Mn2Pd5Si (Pbam)

Mn2Pd5Si was modelled from Mn2Ni5Si (Pbam) by replacing Ni by Pd.

We optimised the atoms and lattice with plane-wave r2SCAN in VASP, keeping the symmetry. We then ran vdW-DF2 (VASP) on the result. For comparison we relaxed it with PBEsol (VASP) and the machine-learned potential MACE-MPA-0.

Computing times, on virtual CPUs of a shared Intel Xeon server
Method | k-points | One run
r2SCAN (VASP) | 6×3×8 | not given
PBEsol (VASP) | 6×3×8 | not given
vdW-DF2 (VASP) | 6×3×8 | not given
MACE-MPA-0 | n/a | under 1 s on 1 CPU
PBEsol+DMFT (w2dynamics) | 8×6×4 | 16 min on 16 CPUs
One run is the wall time to compute the 16-atom cell from scratch, at fixed geometry with those k-points, plus any analysis of its bands, orbitals and charges, which differs between methods. DMFT's k-points and times are for primitive cells, which can have fewer atoms, and one run covers its bands and all the iterations of its loop.

The formation energy's elemental references include antiferromagnetic fcc Mn. vdW-DF2 is the second nonlocal van der Waals functional, made for molecules. The density of states is a broadened average over interpolated bands, and can be 20% or more from the value at the Fermi level itself. Bulk Mn2Pd5Si was computed with parallel spins. At its relaxed geometry under PBEsol, the lower of two antiparallel starts ends about 30 meV per magnetic atom lower, so the moment, gap and stability given are not the ground state's.

The crystal is orthorhombic (Pbam). Its primitive cell in POSCAR format:
Mn2Pd5Si
1.0
5.4248 0 0
0 10.52 0
0 0 4.0798
Si Mn Pd
2 4 10
Direct
0 0.5 0.5
0.5 0 0.5
0.1701 0.1421 0
0.8299 0.8579 0
0.6701 0.3579 0
0.3299 0.6421 0
0 0 0.5
0.5 0.5 0.5
0.1807 0.3982 0
0.8193 0.6018 0
0.6807 0.1018 0
0.3193 0.8982 0
0.0759 0.7339 0.5
0.9241 0.2661 0.5
0.5759 0.7661 0.5
0.4241 0.2339 0.5

At 0 K, MACE-MPA-0 finds no imaginary vibration in a supercell of 64 atoms.

Property | r2SCAN | PBEsol | MACE-MPA-0 | vdW-DF2
Formation energy (eV/atom) | −0.574 | −0.398 | −0.441 | n/a
Spin moment per atom (μB) | 1.22 | 1.19 | n/a | 1.17
Volume per atom (Å³) | 14.55 | 14.09 | 14.75 | n/a
Bulk modulus (GPa) | n/a | n/a | 157 | n/a
Density of states within 0.4 eV of E_F (states/eV per atom) | 0.31 | 0.43 | n/a | 0.51

It has no band gap in r2SCAN. Dynamical mean-field theory (PBEsol+DMFT in w2dynamics; U = 6 eV and J = 0.76 eV on Mn d; U = 5.1 eV and J = 0.7 eV on Pd d) describes the paramagnet at 600 K. Such results depend on U and J. The paramagnet is a bad metal with frozen moments, and no quasiparticles at the Fermi level. It has unscreened d moments of up to 4.1 μB.